Computed properties of IrRh2In4 (R-3m)

The starting structure is a calculated one from the Alexandria database (agm006015871).

Our DFT code relaxed the cell in r2SCAN, with our DFT code's soft PAW datasets, plane waves to 500 eV, Gaussian smearing of 0.1 eV. That geometry also served for the hybrid HSE06 (our DFT code). A copy was also relaxed with PBEsol (our DFT code) and the machine-learned potential MACE-MPA-0.

Computing times, on virtual CPUs of a shared AMD EPYC server
Method | k-points | One run
r2SCAN (our DFT code) | 9×9×9 | 70 s on 1 CPU
r2SCAN (VASP) | 9×9×9 | not given
PBEsol (our DFT code) | 9×9×9 | 35 s on 1 CPU
SCAN+rVV10 (VASP) | 9×9×9 | not given
r2SCAN+SOC (our DFT code) | 9×9×9 | 73 s on 2 CPUs
HSE06 (our DFT code) | 9×9×9 | 68 s on 12 CPUs
MACE-MPA-0 | n/a | under 1 s on 1 CPU
PBEsol+DMFT (w2dynamics) | 10×10×10 | not given
One run is the wall time to compute the 7-atom cell from scratch, at fixed geometry with those k-points, plus any analysis of its bands, orbitals and charges, which differs between methods. DMFT's k-points and times are for primitive cells, which can have fewer atoms, and one run covers its bands and all the iterations of its loop.

HSE06 tends to make a metal's bands too wide and its moments too large, so a GGA is often nearer to measurement. The density of states is a broadened average over interpolated bands, and can be 20% or more from the value at the Fermi level itself.

Property | r2SCAN | HSE06 | PBEsol | MACE-MPA-0
Formation energy (eV/atom) | −0.384 | n/a | −0.290 | −0.309
Volume per atom (Å³) | 18.36 | n/a | 18.09 | 18.88
Bulk modulus (GPa) | n/a | n/a | 147 | 114
Density of states at E_F (states/eV per atom) | 0.49 | 0.41 | 0.51 | n/a
Shear modulus (GPa) | n/a | n/a | 56 | 50
Debye temperature from elasticity (K) | n/a | n/a | 284 | 269
Highest phonon at Γ (cm⁻¹) | n/a | n/a | 198 | 178

It has no band gap in r2SCAN. It has none in HSE06 either. Dynamical mean-field theory (PBEsol+DMFT in w2dynamics; U = 4.5 eV and J = 0.67 eV on Rh d) describes the paramagnet at 600 K. Such results depend on U and J. The paramagnet is a Fermi liquid. It has a mass enhancement of 1.1 and no large unscreened d moment.

At 0 K, PBEsol finds no imaginary vibration at the zone centre.

The crystal is trigonal, R-3m (No. 166, hexagonal axes), with a = 4.513 Å, c = 21.856 Å. Its sites are Rh 6c (0, 0, 0.2535); In 6c (0, 0, 0.1289), 6c (0, 0, 0.3800); Ir 3a (0, 0, 0).